Relaxed structures: Ti5Se4

In Ti5Se4, one Se atom in 12 was replaced by B, C or N. All runs used one cell of 27 atoms, in which the atoms and the lattice relaxed.

Ti5Se4 (I4/m), relaxed in r2SCAN+rVV10 (our DFT code):
{"group": "I4/m", "cell": {"a": 9.636, "c": 3.48}, "sites": [["Se", "8h", 0.057, 0.7273, 0], ["Ti", "2a", 0, 0, 0], ["Ti", "8h", 0.1288, 0.1937, 0.5]]}

Ti5Se4 (I4/m), relaxed in LDA (CP2K):
{"group": "I4/m", "cell": {"a": 9.513, "c": 3.404}, "sites": [["Se", "8h", 0.0567, 0.7264, 0], ["Ti", "2a", 0, 0, 0], ["Ti", "8h", 0.1287, 0.1942, 0.5]]}

B substituting for Se in Ti5Se4 (I4/m), 1 in 12, relaxed in r2SCAN (our DFT code):
27
Lattice="4.8909 -4.7939 -5.2471 4.8661 4.769 5.2471 -4.8661 -4.769 5.2471" pbc="T T T"
Se 2.314 -5.403 -1.801
Se 4.335 -2.176 -1.74
Se 0.647 -2.572 -0.063
Ti 3.008 -3.612 -0.024
Ti 0.002 -0.01 0.003
Ti 6.155 -2.979 0.092
Se 7.18 -0.634 0.052
Ti 1.255 -7.717 1.749
Se 2.253 -5.359 1.749
Ti 4.851 -4.801 1.749
Se 4.257 -2.182 1.749
Ti -1.281 -2.143 1.749
Ti 1.87 -1.234 1.749
Ti 7.894 1.201 1.749
Ti -2.872 -5.81 3.313
Ti 6.155 -2.979 3.406
Ti 3.008 -3.612 3.522
Ti 0.002 -0.01 3.495
Se 2.621 0.574 3.495
Ti 3.654 2.913 3.484
Se 0.647 -2.572 3.561
Se 4.335 -2.176 5.238
Se -2.245 -4.195 5.25
Ti -1.212 -1.856 5.261
Ti 1.994 -1.041 5.433
Se 0.616 -2.597 6.996
B 2.137 0.659 6.996

B substituting for Se in Ti5Se4 (I4/m), 1 in 12, relaxed in PBEsol (our DFT code):
27
Lattice="4.8472 -4.7157 -5.1373 4.8481 4.7171 5.1373 -4.8481 -4.7171 5.1373" pbc="T T T"
Se 2.274 -5.286 -1.755
Se 4.334 -2.089 -1.709
Ti 2.992 -3.502 -0.034
Se 0.594 -2.589 -0.049
Se 7.122 -0.569 0.043
Ti 0.008 -0.006 0.009
Ti 6.118 -2.914 0.073
Ti 1.252 -7.589 1.712
Se 2.217 -5.243 1.712
Ti 4.81 -4.729 1.712
Ti -1.26 -2.08 1.712
Se 4.267 -2.105 1.712
Ti 1.862 -1.238 1.712
Ti 7.854 1.246 1.712
Ti -2.914 -5.823 3.309
Ti 6.118 -2.914 3.351
Ti 0.008 -0.006 3.416
Se 2.623 0.543 3.423
Ti 3.63 2.872 3.414
Ti 2.992 -3.502 3.459
Se 0.594 -2.589 3.474
Se -2.225 -4.174 5.14
Se 4.334 -2.089 5.134
Ti -1.218 -1.845 5.148
Ti 1.934 -1.105 5.253
Se 0.577 -2.604 6.85
B 2.117 0.624 6.85

B substituting for Se in Ti5Se4 (I4/m), 1 in 12, relaxed in r2SCAN+rVV10 (our DFT code):
27
Lattice="4.88 -4.7427 -5.2209 4.8682 4.7312 5.2209 -4.8682 -4.7312 5.2209" pbc="T T T"
Se 2.306 -5.332 -1.791
Se 4.347 -2.115 -1.732
Se 0.622 -2.583 -0.059
Ti 3.012 -3.543 -0.031
Ti 0.003 -0.009 0.005
Ti 6.146 -2.937 0.086
Se 7.174 -0.601 0.051
Ti 1.251 -7.632 1.74
Se 2.246 -5.287 1.74
Ti 4.842 -4.753 1.74
Ti -1.274 -2.124 1.74
Se 4.269 -2.128 1.74
Ti 1.862 -1.242 1.74
Ti 7.896 1.234 1.74
Ti -2.9 -5.804 3.321
Ti 6.146 -2.937 3.395
Ti 3.012 -3.543 3.511
Se 0.622 -2.583 3.539
Ti 0.003 -0.009 3.475
Se 2.621 0.557 3.477
Ti 3.654 2.883 3.468
Se -2.247 -4.174 5.225
Se 4.347 -2.115 5.212
Ti -1.214 -1.848 5.234
Ti 1.968 -1.073 5.38
Se 0.593 -2.604 6.961
B 2.132 0.649 6.961

B substituting for Se in Ti5Se4 (I4/m), 1 in 12, relaxed in HSE06 (our DFT code):
27
Lattice="4.8785 -4.6913 -5.2087 4.88 4.6937 5.2087 -4.88 -4.6937 5.2087" pbc="T T T"
Se 2.319 -5.264 -1.783
Se 4.374 -2.068 -1.734
Se 0.595 -2.582 -0.059
Ti 3.019 -3.45 -0.042
Se 7.199 -0.57 0.046
Ti -0.001 -0.01 0.015
Ti 6.162 -2.897 0.089
Ti 1.259 -7.544 1.736
Se 2.271 -5.208 1.736
Ti 4.845 -4.708 1.736
Ti -1.288 -2.094 1.736
Se 4.291 -2.085 1.736
Ti 1.856 -1.277 1.736
Ti 7.901 1.3 1.736
Ti -2.93 -5.824 3.342
Ti 6.162 -2.897 3.384
Ti 3.662 2.85 3.449
Ti 3.019 -3.45 3.515
Se 0.595 -2.582 3.532
Ti -0.001 -0.01 3.457
Se 2.603 0.54 3.464
Se -2.277 -4.153 5.217
Se 4.374 -2.068 5.206
Ti -1.218 -1.844 5.232
Ti 1.95 -1.13 5.34
Se 0.573 -2.605 6.945
B 2.106 0.643 6.945

B substituting for Se in Ti5Se4 (I4/m), 1 in 12, relaxed in HISS (our DFT code):
27
Lattice="4.8765 -4.6695 -5.2255 4.8599 4.6534 5.2255 -4.8599 -4.6534 5.2255" pbc="T T T"
Se 2.32 -5.222 -1.78
Se 4.384 -2.061 -1.741
Se 0.592 -2.562 -0.066
Ti 3.022 -3.409 -0.04
Se 7.18 -0.568 0.038
Ti -0.008 -0.01 0.009
Ti 6.165 -2.89 0.1
Ti 1.288 -7.511 1.742
Se 2.293 -5.175 1.742
Ti 4.85 -4.689 1.742
Ti -1.319 -2.063 1.742
Se 4.3 -2.07 1.742
Ti 1.853 -1.304 1.742
Ti 7.871 1.313 1.742
Ti -2.895 -5.812 3.342
Ti 6.165 -2.89 3.384
Ti 3.022 -3.409 3.524
Se 0.592 -2.562 3.55
Ti -0.008 -0.01 3.475
Se 2.585 0.521 3.482
Ti 3.642 2.824 3.462
Se -2.275 -4.133 5.227
Se 4.384 -2.061 5.224
Ti -1.218 -1.829 5.247
Ti 1.965 -1.158 5.367
Se 0.558 -2.594 6.967
B 2.087 0.63 6.967

C substituting for Se in Ti5Se4 (I4/m), 1 in 12, relaxed in r2SCAN (our DFT code):
27
Lattice="4.8807 -4.8219 -5.219 4.8266 4.7671 5.219 -4.8266 -4.7671 5.219" pbc="T T T"
Se 2.296 -5.426 -1.788
Se 4.327 -2.214 -1.723
Se 0.646 -2.564 -0.067
Ti 2.986 -3.64 -0.004
Se 7.123 -0.659 0.048
Ti 6.174 -3.039 0.128
Ti 1.283 -7.761 1.74
Se 2.222 -5.385 1.74
Ti 4.809 -4.82 1.74
Se 4.251 -2.206 1.74
Ti -1.311 -2.146 1.74
Ti 1.875 -1.25 1.74
Ti 7.825 1.166 1.74
Ti -2.781 -5.73 3.202
Ti 6.174 -3.039 3.351
Ti 2.986 -3.64 3.484
Se 0.646 -2.564 3.546
Ti 0.006 -0.013 3.487
Se 2.637 0.556 3.483
Ti 3.613 2.917 3.468
Se -2.189 -4.211 5.216
Se 4.327 -2.214 5.203
Ti -1.214 -1.85 5.23
Ti 4.833 4.754 5.211
Ti 2.045 -0.963 5.496
Se 0.628 -2.586 6.959
C 2.061 0.607 6.959

C substituting for Se in Ti5Se4 (I4/m), 1 in 12, relaxed in PBEsol (our DFT code):
27
Lattice="4.8429 -4.7502 -5.1098 4.8091 4.7162 5.1098 -4.8091 -4.7162 5.1098" pbc="T T T"
Se 2.265 -5.33 -1.75
Se 4.333 -2.136 -1.69
Se 0.611 -2.565 -0.068
Ti 2.973 -3.547 -0.024
Se 7.074 -0.614 0.047
Ti 0.011 -0.01 0.001
Ti 6.13 -2.981 0.117
Ti 1.281 -7.639 1.703
Se 2.185 -5.275 1.703
Ti 4.763 -4.752 1.703
Ti -1.284 -2.109 1.703
Se 4.25 -2.137 1.703
Ti 1.865 -1.249 1.703
Ti 7.798 1.196 1.703
Ti -2.811 -5.722 3.177
Ti 6.13 -2.981 3.29
Ti 2.973 -3.547 3.431
Ti 0.011 -0.01 3.405
Se 2.637 0.533 3.406
Ti 3.588 2.878 3.393
Se 0.611 -2.565 3.474
Se -2.172 -4.183 5.111
Se 4.333 -2.136 5.096
Ti -1.221 -1.839 5.123
Ti 1.998 -1.006 5.34
Se 0.594 -2.592 6.813
C 2.033 0.564 6.813

C substituting for Se in Ti5Se4 (I4/m), 1 in 12, relaxed in r2SCAN+rVV10 (our DFT code):
27
Lattice="4.8672 -4.794 -5.1943 4.8111 4.7372 5.1943 -4.8111 -4.7372 5.1943" pbc="T T T"
Se 2.283 -5.385 -1.78
Se 4.329 -2.182 -1.716
Se 0.633 -2.566 -0.069
Ti 2.981 -3.605 -0.011
Se 7.094 -0.648 0.049
Ti 0.007 -0.013 -0.003
Ti 6.153 -3.021 0.119
Ti 1.29 -7.712 1.731
Se 2.207 -5.337 1.731
Ti 4.795 -4.792 1.731
Se 4.25 -2.177 1.731
Ti -1.308 -2.14 1.731
Ti 1.868 -1.256 1.731
Ti 7.804 1.169 1.731
Ti -2.774 -5.712 3.193
Ti 6.153 -3.021 3.344
Ti 3.595 2.898 3.449
Ti 2.981 -3.605 3.473
Se 0.633 -2.566 3.532
Ti 0.007 -0.013 3.466
Se 2.639 0.541 3.464
Se -2.172 -4.197 5.193
Se 4.329 -2.182 5.178
Ti -1.216 -1.839 5.208
Ti 2.037 -0.975 5.464
Se 0.616 -2.587 6.926
C 2.059 0.6 6.926

C substituting for Se in Ti5Se4 (I4/m), 1 in 12, relaxed in HSE06 (our DFT code):
27
Lattice="4.8671 -4.8401 -5.1655 4.7572 4.7284 5.1655 -4.7572 -4.7284 5.1655" pbc="T T T"
Se 2.265 -5.395 -1.765
Se 4.331 -2.256 -1.697
Se 0.635 -2.544 -0.084
Ti 2.939 -3.626 0.012
Se 7.022 -0.667 0.043
Ti 6.194 -3.096 0.123
Ti 1.355 -7.783 1.722
Se 2.2 -5.367 1.722
Ti 4.786 -4.845 1.722
Se 4.265 -2.248 1.722
Ti -1.288 -2.029 1.722
Ti 1.899 -1.309 1.722
Ti 7.709 1.16 1.722
Ti -2.685 -5.722 3.16
Ti 6.194 -3.096 3.321
Ti 2.939 -3.626 3.431
Se 2.65 0.506 3.441
Ti 3.514 2.909 3.431
Se 0.635 -2.544 3.527
Ti 0.001 -0.01 3.451
Se 4.331 -2.256 5.141
Se -2.107 -4.223 5.168
Ti -1.244 -1.82 5.179
Ti 4.758 4.718 5.158
Ti 2.073 -0.994 5.449
Se 0.608 -2.572 6.887
C 2.05 0.541 6.887

C substituting for Se in Ti5Se4 (I4/m), 1 in 12, relaxed in HISS (our DFT code):
27
Lattice="4.8963 -4.798 -5.1795 4.7675 4.6679 5.1795 -4.7675 -4.6679 5.1795" pbc="T T T"
Se 2.301 -5.318 -1.748
Se 4.341 -2.229 -1.681
Se 0.656 -2.523 -0.094
Se 7.068 -0.65 0.021
Ti 2.953 -3.574 0.072
Ti 6.249 -3.062 0.144
Ti 1.282 -7.748 1.726
Se 2.245 -5.362 1.726
Ti 4.809 -4.821 1.726
Se 4.32 -2.213 1.726
Ti -1.322 -1.999 1.726
Ti 1.923 -1.345 1.726
Ti 7.732 1.191 1.726
Ti -2.689 -5.678 3.149
Ti 6.249 -3.062 3.309
Ti 2.953 -3.574 3.381
Se 2.63 0.503 3.447
Se 0.656 -2.523 3.547
Ti 0.004 -0.005 3.472
Ti 3.562 2.872 3.459
Se 4.341 -2.229 5.134
Se -2.137 -4.165 5.185
Ti -1.205 -1.796 5.173
Ti 2.079 -1.01 5.483
Se 0.602 -2.574 6.906
C 2.048 0.525 6.906
Ti 0.004 -0.005 10.34

N substituting for Se in Ti5Se4 (I4/m), 1 in 12, relaxed in r2SCAN (our DFT code):
27
Lattice="4.8594 -4.8426 -5.1507 4.8643 4.8477 5.1507 -4.8643 -4.8477 5.1507" pbc="T T T"
Se 2.242 -5.403 -1.739
Se 4.331 -2.218 -1.674
Ti 2.959 -3.64 0.018
Se 0.639 -2.561 -0.042
Se 7.106 -0.555 0.022
Ti 6.256 -3.079 0.219
Ti 1.252 -7.831 1.717
Se 2.156 -5.45 1.717
Ti 4.711 -4.88 1.717
Se 4.29 -2.225 1.717
Ti -1.165 -1.836 1.717
Ti 1.93 -1.217 1.717
Ti 7.838 1.293 1.717
Ti -2.897 -5.906 3.2
Ti 6.256 -3.079 3.215
Ti 2.959 -3.64 3.415
Se 0.639 -2.561 3.476
Ti 0.024 0.018 3.483
Se 2.671 0.571 3.469
Ti 3.624 2.953 3.461
Se -2.193 -4.276 5.116
Se 4.331 -2.218 5.108
Ti -1.241 -1.895 5.124
Ti 1.967 -1.058 5.384
Se 0.552 -2.659 6.868
N 1.911 0.379 6.868
Ti 0.024 0.018 10.252

N substituting for Se in Ti5Se4 (I4/m), 1 in 12, relaxed in PBEsol (our DFT code):
27
Lattice="4.8252 -4.7732 -5.0547 4.8292 4.7773 5.0547 -4.8292 -4.7773 5.0547" pbc="T T T"
Se 2.212 -5.323 -1.711
Se 4.334 -2.151 -1.649
Ti 2.946 -3.556 -0.007
Se 0.607 -2.565 -0.046
Se 7.041 -0.546 0.026
Ti 6.188 -3.027 0.185
Ti 1.263 -7.702 1.685
Se 2.135 -5.33 1.685
Ti 4.69 -4.802 1.685
Se 4.27 -2.163 1.685
Ti -1.181 -1.864 1.685
Ti 1.909 -1.224 1.685
Ti 7.793 1.274 1.685
Ti -2.882 -5.841 3.161
Ti 6.188 -3.027 3.184
Ti 2.946 -3.556 3.377
Se 0.607 -2.565 3.416
Ti 0.025 0.014 3.396
Se 2.67 0.543 3.391
Ti 3.591 2.91 3.387
Ti -4.805 -4.764 5.029
Se -2.159 -4.234 5.033
Se 4.334 -2.151 5.018
Ti -1.238 -1.867 5.038
Ti 1.947 -1.063 5.263
Se 0.544 -2.643 6.74
N 1.924 0.393 6.74

N substituting for Se in Ti5Se4 (I4/m), 1 in 12, relaxed in r2SCAN+rVV10 (our DFT code):
27
Lattice="4.8423 -4.8188 -5.1281 4.8372 4.8138 5.1281 -4.8372 -4.8138 5.1281" pbc="T T T"
Se 2.225 -5.369 -1.732
Se 4.329 -2.193 -1.666
Ti 2.95 -3.61 0.014
Se 0.624 -2.565 -0.043
Se 7.062 -0.556 0.022
Ti 6.226 -3.061 0.203
Ti 1.264 -7.787 1.709
Se 2.141 -5.403 1.709
Ti 4.7 -4.851 1.709
Se 4.281 -2.2 1.709
Ti -1.179 -1.849 1.709
Ti 1.919 -1.225 1.709
Ti 7.805 1.28 1.709
Ti -2.871 -5.873 3.188
Ti 6.226 -3.061 3.216
Ti 2.95 -3.61 3.404
Se 2.672 0.553 3.45
Ti 3.597 2.933 3.44
Se 0.624 -2.565 3.462
Ti 0.023 0.015 3.464
Se -2.165 -4.261 5.097
Se 4.329 -2.193 5.085
Ti -1.24 -1.881 5.107
Ti 1.967 -1.059 5.359
Se 0.549 -2.653 6.837
N 1.921 0.385 6.837
Ti 0.023 0.015 10.211

N substituting for Se in Ti5Se4 (I4/m), 1 in 12, relaxed in HSE06 (our DFT code):
27
Lattice="4.8378 -4.8324 -5.0987 4.82 4.8147 5.0987 -4.82 -4.8147 5.0987" pbc="T T T"
Se 2.229 -5.362 -1.719
Se 4.337 -2.221 -1.644
Se 0.616 -2.548 -0.051
Ti 2.919 -3.608 0.027
Se 7.049 -0.548 0.019
Ti 6.238 -3.093 0.209
Ti 1.305 -7.809 1.7
Se 2.133 -5.412 1.7
Ti 4.679 -4.865 1.7
Se 4.285 -2.226 1.7
Ti -1.157 -1.791 1.7
Ti 1.931 -1.25 1.7
Ti 7.777 1.313 1.7
Ti -2.842 -5.887 3.162
Ti 6.238 -3.093 3.19
Ti 2.919 -3.608 3.372
Se 2.677 0.533 3.432
Ti 3.557 2.926 3.41
Se 0.616 -2.548 3.45
Ti 0.024 0.019 3.463
Se 4.337 -2.221 5.043
Se -2.143 -4.281 5.066
Ti -1.263 -1.889 5.087
Ti 1.978 -1.072 5.336
Se 0.543 -2.649 6.798
N 1.884 0.348 6.798
Ti 0.024 0.019 10.133

N substituting for Se in Ti5Se4 (I4/m), 1 in 12, relaxed in HISS (our DFT code):
27
Lattice="4.8365 -4.8367 -5.1227 4.7598 4.7599 5.1227 -4.7598 -4.7599 5.1227" pbc="T T T"
Se 2.23 -5.347 -1.719
Se 4.323 -2.251 -1.642
Se 0.631 -2.519 -0.062
Se 6.99 -0.587 0.012
Ti 2.907 -3.609 0.05
Ti 6.24 -3.11 0.198
Ti 1.336 -7.813 1.708
Se 2.151 -5.396 1.708
Ti 4.688 -4.858 1.708
Se 4.293 -2.245 1.708
Ti -1.184 -1.782 1.708
Ti 1.945 -1.284 1.708
Ti 7.696 1.285 1.708
Ti -2.758 -5.838 3.151
Ti 6.24 -3.11 3.217
Ti 2.907 -3.609 3.365
Se 2.664 0.505 3.448
Ti 3.499 2.906 3.424
Se 0.631 -2.519 3.477
Ti 0.018 0.011 3.479
Se -2.096 -4.255 5.089
Se 4.323 -2.251 5.057
Ti -1.26 -1.854 5.114
Ti 2.001 -1.078 5.387
Se 0.541 -2.621 6.83
N 1.899 0.337 6.83
Ti 0.018 0.011 10.181

N substituting for Se in Ti5Se4 (I4/m), 1 in 12, relaxed in LDA (CP2K):
27
Lattice="4.7837 -4.7315 -5.0257 4.7816 4.7294 5.0257 -4.7816 -4.7294 5.0257" pbc="T T T"
Se 2.194 -5.283 -1.701
Se 4.29 -2.13 -1.642
Ti 2.922 -3.531 -0.007
Se 0.606 -2.544 -0.047
Se 6.975 -0.554 0.026
Ti 6.126 -2.997 0.18
Ti 1.251 -7.631 1.675
Se 2.117 -5.283 1.675
Ti 4.656 -4.757 1.675
Se 4.228 -2.141 1.675
Ti -1.184 -1.876 1.675
Ti 1.889 -1.211 1.675
Ti 7.719 1.247 1.675
Ti -2.845 -5.772 3.14
Ti 6.126 -2.997 3.171
Ti 2.922 -3.531 3.358
Se 0.606 -2.544 3.397
Ti 0.022 0.011 3.371
Se 2.645 0.542 3.372
Ti 3.563 2.882 3.363
Ti -4.759 -4.718 5.005
Se -2.137 -4.187 5.004
Se 4.29 -2.13 4.993
Ti -1.219 -1.848 5.013
Ti 1.937 -1.043 5.236
Se 0.548 -2.619 6.701
N 1.919 0.407 6.701
